Cd4SnTe5 (Imm2)

The starting structure is that of PbCd4Te5 (Imm2), with Pb replaced by Sn.

Our DFT code relaxed the cell in HSE06, with our DFT code's soft PAW datasets, plane waves to 420 eV, Gaussian smearing of 0.02 eV. A copy was also relaxed with r2SCAN (our DFT code), the machine-learned potential MACE-MPA-0+D3(BJ) and r2SCAN+D3(BJ) (our DFT code).

Computing times, on virtual CPUs of a shared AMD EPYC server
Method | k-points | One run
HSE06 (our DFT code) | 5×5×5 | 2.5 min on 8 CPUs
r2SCAN (our DFT code) | 5×5×5 | 2.2 min on 2 CPUs
r2SCAN+D3(BJ) (our DFT code) | 5×5×5 | 2.1 min on 1 CPU
DD-r2SCANH (VASP) | 3×3×3 | not given
MACE-MPA-0+D3(BJ) | n/a | under 1 s on 1 CPU
One run is the wall time to compute the 10-atom cell from scratch, at fixed geometry with those k-points, plus any analysis of its bands, orbitals and charges, which differs between methods. One run of DD-r2SCANH (VASP) leaves out the run for its permittivity.

Spin-orbit coupling is left out of the properties listed below, though the crystal holds Te.

Property | Method and value
Band gap (eV) | HSE06 gives 1.57, r2SCAN gives 1.33, r2SCAN+D3(BJ) gives 1.40
Formation energy (eV/atom) | HSE06 gives −0.457, r2SCAN gives −0.428, MACE-MPA-0+D3(BJ) gives −0.253, r2SCAN+D3(BJ) gives −0.389
Volume per atom (Å³) | HSE06 gives 37.37, r2SCAN gives 37.23, MACE-MPA-0+D3(BJ) gives 36.52, r2SCAN+D3(BJ) gives 36.55
Harmonic-mean electron mass (m_e) | r2SCAN gives 0.532
Harmonic-mean hole mass (m_e) | r2SCAN gives 2.64
Highest TO phonon at Γ (cm⁻¹) | MACE-MPA-0+D3(BJ) gives 157

In HSE06 the gap is indirect.

At 0 K, PBEsol in our DFT code finds it unstable against strain.

data_Cd4SnTe5
_symmetry_space_group_name_H-M 'Imm2'
_symmetry_Int_Tables_number 44
_cell_length_a 4.652
_cell_length_b 24.221
_cell_length_c 6.633
_cell_angle_alpha 90
_cell_angle_beta 90
_cell_angle_gamma 90
loop_
_atom_site_label
_atom_site_fract_x
_atom_site_fract_y
_atom_site_fract_z
Cd1 0 0.3938 0.001
Cd2 0 0.2058 0.992
Sn1 0 0 0.999
Te1 0 0.1102 0.7447
Te2 0 0.3005 0.7397
Te3 0.5 0 0.296

Cd has 4 Te at 2.83 to 2.91 Å; Sn has 4 Te at 3.05 to 3.16 Å.